Trigonal BaHfN2O8 from first principles

BaHfN2O8 was built from SrHfP2O8 (P-3) by replacing P by N, then replacing Sr by Ba.

The geometry is from HSE06 (VASP, 520 eV cutoff) under symmetry constraints. Single-point runs followed with the hybrid DD-r2SCANH (VASP). Values from r2SCAN (VASP) and the machine-learned potential MACE-MPA-0 follow a separate relaxation.

Computing times, on virtual CPUs of a shared Intel Xeon server
Method | k-points | One run
HSE06 (VASP) | 4×4×2 | 6.9 min on 16 CPUs
r2SCAN (VASP) | 7×7×4 | 5.6 min on 1 CPU
DD-r2SCANH (VASP) | 4×4×2 | 5.2 min on 16 CPUs
HSE06+BSE (VASP) | 6×6×3 | 17 min on 16 CPUs
MACE-MPA-0 | n/a | under 1 s on 1 CPU
One run is the wall time to compute the 12-atom cell from scratch, at fixed geometry with those k-points, plus any analysis of its bands, orbitals and charges, which differs between methods. One run of DD-r2SCANH (VASP) leaves out the run for its permittivity. Semilocal runs correct the energies, forces and stresses of HSE06 (VASP) for a coarse k-mesh, and a single run's time leaves them out. The time of a method with +BSE in its name includes its semilocal bands and screening, but not the run whose gap it borrows.

DD-r2SCANH is a dielectric-dependent global hybrid on r2SCAN, whose share of exact exchange is 1/ε∞. By the cell's electronic permittivity in PBEsol, 1/ε∞ is 28.5%. The HSE06 k-mesh is coarse, which can put its gap about 0.05 eV off.

{"space_group": "P-3 (No. 147)", "abc_angstrom": [4.708, 4.708, 7.759], "angles": [90, 90, 120], "sites": [["O", "2d", 0.3333, 0.6667, 0.1049], ["O", "6g", 0.0808, 0.3747, 0.3346], ["N", "2d", 0.3333, 0.6667, 0.2759], ["Ba", "1a", 0, 0, 0], ["Hf", "1b", 0, 0, 0.5]]}

Hf has 6 O at 2.06 Å; N has 4 O at 1.33 to 1.37 Å.

At 0 K, MACE-MPA-0 finds no imaginary vibration in a supercell of 48 atoms.

Property | HSE06 | r2SCAN | MACE-MPA-0 | DD-r2SCANH
Band gap (eV) | 5.87 | 4.41 | n/a | 7.32
Formation energy (eV/atom) | −1.400 | −1.483 | −1.464 | n/a
Volume per atom (Å³) | 12.41 | 12.30 | 12.94 | n/a
Bulk modulus (GPa) | n/a | n/a | 52 | n/a
Harmonic-mean hole mass (m_e) | 1.82 | 1.80 | n/a | n/a

In HSE06 the gap is indirect; the valence edge is mainly O p; the conduction edge is mainly Hf d. TASK in the program GPAW has no result, as it didn't converge within the allowed steps. Excitons were added by the Bethe-Salpeter equation (HSE06+BSE, in VASP), on PBEsol bands moved rigidly to the gap of HSE06. In tests, such excitons' binding energies lay up to 35% above those of published calculations. The ions are held still. In a polar crystal their screening weakens the real binding, at times severalfold if it is well under 1 eV. The equation's k-mesh and limited bands can put its refractive index 5% off, or 10% near the absorption edge. HSE06's gap is often 1 to 3 eV too narrow in a wide-gap crystal, and about 1 eV in a thin film, which puts the excitons too low by as much, and an index up to 15% too high. In HSE06+BSE, the lowest direct exciton's binding energy is 1.25 eV, the lowest bright exciton's energy is 5.01 eV and the mean refractive index at 589 nm is 1.90. The binding energy counts from the smallest direct gap, and that exciton is dark or weak.